Relaxed structures: In4PAs2Sb

Biaxial strain was applied to In4PAs2Sb in the (0001) plane. Positive strain is tensile. Indices refer to the conventional cell of the ordered crystal (R3m). The atoms and the rest of the lattice relaxed, so that the only stress is the imposed one.

In4PAs2Sb (R3m), -0.75% biaxial strain in the (0001) plane, relaxed in PBE (VASP):
{"group": "R3m", "cell": {"a": 4.379, "c": 43.546}, "sites": [["As", "3a", 0, 0, 0.2487], ["As", "3a", 0, 0, 0.9974], ["In", "3a", 0, 0, 0.1871], ["In", "3a", 0, 0, 0.4434], ["In", "3a", 0, 0, 0.6846], ["In", "3a", 0, 0, 0.9358], ["P", "3a", 0, 0, 0.5025], ["Sb", "3a", 0, 0, 0.7503]]}

In4PAs2Sb (R3m), -1.5% biaxial strain in the (0001) plane, relaxed in PBE (VASP):
{"group": "R3m", "cell": {"a": 4.346, "c": 43.735}, "sites": [["As", "3a", 0, 0, 0.0027], ["As", "3a", 0, 0, 0.7514], ["In", "3a", 0, 0, 0.064], ["In", "3a", 0, 0, 0.3152], ["In", "3a", 0, 0, 0.5564], ["In", "3a", 0, 0, 0.8127], ["P", "3a", 0, 0, 0.4976], ["Sb", "3a", 0, 0, 0.2499]]}

In4PAs2Sb (R3m), -2.25% biaxial strain in the (0001) plane, relaxed in PBE (VASP):
{"group": "R3m", "cell": {"a": 4.313, "c": 43.926}, "sites": [["As", "3a", 0, 0, 0.2484], ["As", "3a", 0, 0, 0.9971], ["In", "3a", 0, 0, 0.1874], ["In", "3a", 0, 0, 0.4438], ["In", "3a", 0, 0, 0.6849], ["In", "3a", 0, 0, 0.9361], ["P", "3a", 0, 0, 0.5023], ["Sb", "3a", 0, 0, 0.7499]]}

In4PAs2Sb (R3m), -2.25% biaxial strain in the (0001) plane, other dimensions held, relaxed in PBE (VASP):
{"group": "R3m", "cell": {"a": 4.313, "c": 43.361}, "sites": [["As", "3a", 0, 0, 0.2486], ["As", "3a", 0, 0, 0.9973], ["In", "3a", 0, 0, 0.1873], ["In", "3a", 0, 0, 0.4437], ["In", "3a", 0, 0, 0.6847], ["In", "3a", 0, 0, 0.936], ["P", "3a", 0, 0, 0.5025], ["Sb", "3a", 0, 0, 0.75]]}
